Relaxed structures: Bi2NbVO8

Films of Bi2NbVO8 with (100) faces were cut to different thicknesses. Each has the bulk's composition, and bare surfaces. The in-plane lattice was held at the bulk's, and all atoms relaxed.

Bi2NbVO8 (I-4m2), relaxed in r2SCAN (VASP):
{"group": "I-4m2", "cell": {"a": 7.379, "c": 6.628}, "sites": [["Bi", "2a", 0, 0, 0], ["Bi", "2c", 0, 0.5, 0.25], ["Nb", "2d", 0, 0.5, 0.75], ["O", "8i", 0, 0.181, 0.3361], ["O", "8i", 0, 0.3116, 0.933], ["V", "2b", 0, 0, 0.5]]}

The (100) surface of Bi2NbVO8 (I-4m2), 3.7 Å film, relaxed in r2SCAN (VASP):
12
Lattice="7.3792 0 0 0 6.6278 0 0 0 15.7799" pbc="T T F"
O 0 6.273 6.519
O 3.69 5.441 6.583
O 2.313 0.988 7.89
O 5.066 0.988 7.89
Bi 0 1.345 7.89
Bi 3.69 3.687 7.89
O 1.42 3.833 7.89
O 5.959 3.833 7.89
Nb 0 5.011 7.89
V 3.69 6.594 7.89
O 3.69 5.441 9.196
O 0 6.273 9.261

The (100) surface of Bi2NbVO8 (I-4m2), 3.7 Å film, relaxed in PBEsol (GPAW):
12
Lattice="7.3638 0 0 0 6.5702 0 0 0 15.7799" pbc="T T F"
O 0 6.212 6.521
O 3.682 5.392 6.58
O 2.311 0.996 7.89
O 5.052 0.996 7.89
Bi 0 1.347 7.89
Bi 3.682 3.642 7.89
O 1.41 3.791 7.89
O 5.954 3.791 7.89
Nb 0 4.968 7.89
V 3.682 6.538 7.89
O 3.682 5.392 9.2
O 0 6.212 9.259

The (100) surface of Bi2NbVO8 (I-4m2), 7.4 Å film, relaxed in r2SCAN (VASP):
24
Lattice="7.3792 0 0 0 6.6278 0 0 0 19.4662" pbc="T T F"
O 3.69 5.602 6.647
O 0 6.2 6.592
V 3.69 0.004 7.948
O 1.406 3.777 7.881
O 5.973 3.777 7.881
Nb 0 4.982 7.908
O 2.329 1.058 8.021
O 5.051 1.058 8.021
Bi 0 1.535 8.005
Bi 3.69 3.456 7.966
O 3.69 5.384 9.244
O 0 6.246 9.338
O 3.69 2.932 10.128
O 0 2.07 10.222
O 1.361 4.372 11.445
O 6.018 4.372 11.445
Bi 0 0.142 11.501
V 0 3.318 11.518
Bi 3.69 4.849 11.461
O 2.283 0.463 11.585
O 5.096 0.463 11.585
Nb 3.69 1.668 11.558
O 0 2.288 12.819
O 3.69 2.886 12.874

The (100) surface of Bi2NbVO8 (I-4m2), 7.4 Å film, relaxed in PBEsol (GPAW):
24
Lattice="7.3638 0 0 0 6.5702 0 0 0 19.4662" pbc="T T F"
O 0 6.155 6.575
O 3.682 5.537 6.658
O 1.396 3.742 7.842
O 5.968 3.742 7.842
V 3.682 0.001 7.945
Nb 0 4.942 7.876
O 2.328 1.067 7.998
O 5.036 1.067 7.998
Bi 0 1.539 7.995
Bi 3.682 3.402 7.987
O 3.682 5.338 9.256
O 0 6.174 9.314
O 0 2.053 10.211
O 3.682 2.889 10.152
Bi 0 0.117 11.479
V 0 3.287 11.521
O 1.354 4.352 11.468
O 6.01 4.352 11.468
Bi 3.682 4.824 11.471
O 2.286 0.456 11.624
O 5.078 0.456 11.624
Nb 3.682 1.657 11.59
O 0 2.252 12.808
O 3.682 2.87 12.891

The (100) surface of Bi2NbVO8 (I-4m2), 11.1 Å film, relaxed in r2SCAN (VASP):
36
Lattice="7.3792 0 0 0 6.6278 0 0 0 23.1524" pbc="T T F"
O 0 6.267 6.53
O 3.69 5.567 6.64
O 1.413 3.803 7.811
O 5.966 3.803 7.811
Nb 0 4.997 7.818
V 3.69 6.626 7.928
O 2.322 1.044 7.991
O 5.057 1.044 7.991
Bi 0 1.503 7.977
Bi 3.69 3.498 7.968
O 3.69 5.399 9.237
O 0 6.225 9.268
O 0 2.204 10.242
O 3.69 2.862 10.166
O 2.309 0.443 11.576
O 5.071 0.443 11.576
Nb 3.69 1.663 11.576
V 0 3.293 11.576
O 1.331 4.384 11.576
O 6.049 4.384 11.576
Bi 3.69 4.98 11.576
Bi 0 6.593 11.576
O 0 2.204 12.91
O 3.69 2.862 12.986
O 3.69 5.399 13.916
O 0 6.225 13.885
O 2.322 1.044 15.161
O 5.057 1.044 15.161
Bi 0 1.503 15.175
Bi 3.69 3.498 15.185
V 3.69 6.626 15.225
O 1.413 3.803 15.342
O 5.966 3.803 15.342
Nb 0 4.997 15.334
O 3.69 5.567 16.513
O 0 6.267 16.622

The (100) surface of Bi2NbVO8 (I-4m2), 11.1 Å film, relaxed in PBEsol (GPAW):
36
Lattice="7.3638 0 0 0 6.5702 0 0 0 23.1524" pbc="T T F"
O 0 6.214 6.54
O 3.682 5.509 6.65
O 1.403 3.764 7.795
O 5.961 3.764 7.795
Nb 0 4.954 7.818
V 3.682 0 7.929
O 2.321 1.055 7.976
O 5.042 1.055 7.976
Bi 0 1.503 7.982
Bi 3.682 3.453 7.978
O 3.682 5.355 9.247
O 0 6.159 9.27
O 0 2.177 10.244
O 3.682 2.828 10.173
O 2.305 0.439 11.576
O 5.058 0.439 11.576
Nb 3.682 1.644 11.576
V 0 3.265 11.576
O 1.328 4.355 11.576
O 6.036 4.355 11.576
Bi 3.682 4.937 11.576
Bi 0 6.53 11.576
O 0 2.177 12.908
O 3.682 2.828 12.979
O 3.682 5.355 13.905
O 0 6.159 13.883
V 3.682 0 15.224
O 2.321 1.055 15.176
O 5.042 1.055 15.176
Bi 0 1.503 15.171
Bi 3.682 3.453 15.175
Nb 0 4.954 15.334
O 1.403 3.764 15.357
O 5.961 3.764 15.357
O 3.682 5.509 16.502
O 0 6.214 16.612
